Relaxed structures: MgSe

Hydrostatic pressure was applied to MgSe. The atoms and the lattice relaxed at each pressure.

MgSe (P42/mnm), relaxed in LDA (Quantum ESPRESSO):
{"group": "P4_2/mnm", "cell": {"a": 7.064, "c": 4.233}, "sites": [["Mg", "4f", 0.1724, 0.1724, 0], ["Se", "4g", 0.1899, 0.8101, 0]]}

MgSe (P42/mnm), at 1.5 GPa, relaxed in HSE06 (VASP):
{"group": "P4_2/mnm", "cell": {"a": 7.065, "c": 4.25}, "sites": [["Mg", "4f", 0.1722, 0.1722, 0], ["Se", "4g", 0.1907, 0.8093, 0]]}

MgSe (P42/mnm), at 1.5 GPa, relaxed in PBEsol (VASP):
{"group": "P4_2/mnm", "cell": {"a": 7.02, "c": 4.275}, "sites": [["Mg", "4f", 0.1726, 0.1726, 0], ["Se", "4g", 0.1921, 0.8079, 0]]}

MgSe (P42/mnm), at 1.5 GPa, relaxed in r2SCAN (VASP):
{"group": "P4_2/mnm", "cell": {"a": 7.047, "c": 4.256}, "sites": [["Mg", "4f", 0.1718, 0.1718, 0], ["Se", "4g", 0.1917, 0.8083, 0]]}

MgSe (P42/mnm), at 3 GPa, relaxed in HSE06 (VASP):
{"group": "P4_2/mnm", "cell": {"a": 6.956, "c": 4.256}, "sites": [["Mg", "4f", 0.1725, 0.1725, 0], ["Se", "4g", 0.193, 0.807, 0]]}

MgSe (P42/mnm), at 3 GPa, relaxed in PBEsol (VASP):
{"group": "P4_2/mnm", "cell": {"a": 6.863, "c": 4.318}, "sites": [["Mg", "4f", 0.1735, 0.1735, 0], ["Se", "4g", 0.1963, 0.8037, 0]]}

MgSe (P42/mnm), at 3 GPa, relaxed in r2SCAN (VASP):
{"group": "P4_2/mnm", "cell": {"a": 6.935, "c": 4.264}, "sites": [["Mg", "4f", 0.1723, 0.1723, 0], ["Se", "4g", 0.194, 0.806, 0]]}

MgSe (P42/mnm), at 3 GPa, relaxed in LDA (Quantum ESPRESSO):
{"group": "P4_2/mnm", "cell": {"a": 6.778, "c": 4.293}, "sites": [["Mg", "4f", 0.1738, 0.1738, 0], ["Se", "4g", 0.1972, 0.8028, 0]]}
